Computed properties of AlGeTaO6 (P42nm)

AlGeTaO6 was modelled from ScGeTaO6 (P42nm) by replacing Sc by Al.

VASP relaxed the cell in r2SCAN, with PBE PAW potentials (O, Al, Ge_d, Ta_pv), a 520 eV cutoff, Gaussian smearing of 0.02 eV. That geometry also served for the hybrid HSE06 (VASP). A copy was also relaxed with PBEsol (VASP) and the machine-learned potential SevenNet-0.

Computing times, on virtual CPUs of a shared AMD EPYC server
Method | k-points | One run
r2SCAN (VASP) | 5×5×2 | 3.1 min on 1 CPU
PBEsol (VASP) | 5×5×2 | 1.7 min on 1 CPU
mBJ (VASP) | 5×5×2 | 4.3 min on 1 CPU
OFR2 (VASP) | 5×5×2 | 3.4 min on 1 CPU
revPBE0 (VASP) | 3×3×1 | 6.1 min on 2 CPUs
HSE06 (VASP) | 3×3×1 | 6.8 min on 2 CPUs
SevenNet-0 | n/a | under 1 s on 1 CPU
One run is the wall time to compute the 18-atom cell from scratch, at fixed geometry with those k-points, plus any analysis of its bands, orbitals and charges, which differs between methods.

{"space_group": "P42nm (No. 102)", "abc_angstrom": [4.521, 4.521, 8.793], "angles": [90, 90, 90], "sites": [["O", "4c", 0.1989, 0.1989, 0.4905], ["O", "4c", 0.1881, 0.1881, 0.1639], ["O", "4c", 0.2009, 0.2009, 0.8338], ["Al", "2a", 0, 0, 0.9979], ["Ge", "2a", 0, 0, 0.3289], ["Ta", "2a", 0, 0, 0.6648]]}

Ta has 6 O at 1.96 to 1.99 Å; Al has 6 O at 1.89 to 1.93 Å; Ge has 6 O at 1.88 to 1.91 Å.

Property | r2SCAN | HSE06 | PBEsol | SevenNet-0
Band gap (eV) | 2.58 | 3.71 | 1.97 | n/a
Formation energy (eV/atom) | −2.752 | n/a | −2.584 | −2.497
Volume per atom (Å³) | 9.99 | n/a | 10.03 | 10.30
Mean static permittivity | n/a | n/a | 20.3 | n/a
Bulk modulus (GPa) | 246 | n/a | 232 | 210
Harmonic-mean electron mass (m_e) | 0.752 | n/a | 0.705 | n/a
Harmonic-mean hole mass (m_e) | 1.62 | n/a | 1.62 | n/a

In r2SCAN the gap is direct; the valence edge is mainly O p; the conduction edge is mainly Ta d.

At 0 K, PBEsol finds no imaginary vibration at the zone centre.